CuAg2In (P-3m1)

CuAg2In was derived from AuAg2In (P-3m1; itself made from Ag by substitution) by replacing Au by Cu.

We optimised the atoms and lattice with plane-wave PBEsol, keeping the symmetry. For comparison we relaxed it with the machine-learned potential PET-OMat-S.

Computing times, on virtual CPUs of a shared Intel Xeon (Granite Rapids) server
Method | k-points | One run
PBEsol | 14×14×4 | 33 s on 1 CPU
r2SCAN | 14×14×4 | 42 s on 1 CPU
PET-OMat-S | n/a | under 1 s on 1 CPU
One run is the wall time to compute the 4-atom cell from scratch, at fixed geometry with those k-points, plus any analysis of its bands, orbitals and charges, which differs between methods.

A machine-learned potential finds that this structure, once disturbed, distorts and gains at least 66 meV per atom. PBEsol: This metal's shear constants change too much with the k-mesh or smearing to give. The plasma energy is the unscreened one, from the bands' slopes on the Fermi surface, which was sampled on a fine grid of its own, and not on the k-mesh. It is not the plasmon's energy, which is shifted by transitions between bands. Among metals that have been measured, Drude fits to optical data mostly come within 10% of such values for simple and noble metals. They are up to about 40% lower for transition metals and their compounds, and lower still for strongly correlated ones. The mean over directions is a root mean square. The product ρλ of resistivity and mean free path follows from the Fermi surface alone, which was sampled on a fine grid of its own, and not on the k-mesh. It assumes one mean free path λ for all electrons, and gives neither ρ nor λ by itself. The smaller it is, the less resistivity a thin film's or wire's surfaces add. As a guide to real films it is rough: among metals that have been measured, fits to resistivity against thickness match it for some, and are larger for most, at times tenfold. The mean over directions is a harmonic one.

The crystal is trigonal (P-3m1). Its primitive cell in JSON:
{"lattice_angstrom": [[2.9425, 0.0, 0.0], [-1.4712, 2.5483, 0.0], [0.0, 0.0, 9.071]], "species": ["Ag", "Ag", "In", "Cu"], "fractional": [[0.3333, 0.6667, 0.2741], [0.6667, 0.3333, 0.7259], [0.0, 0.0, 0.0], [0.0, 0.0, 0.5]]}

At 0 K, PBEsol finds no imaginary vibration at the zone centre, though PET-OMat-S finds a vibration that is very soft or unstable. In PBEsol it is unstable against its elements.

Method | Formation energy (eV/atom) | Volume per atom (Å³) | Drude plasma energy (mean over directions), in eV | Resistivity times mean free path, ρλ (mean over directions), in 10⁻¹⁶ Ω m²
PBEsol | 0.126 | 17.00 | 7.87 | 9.64
PET-OMat-S | 0.120 | 18.09 | n/a | n/a

It has no band gap in PBEsol.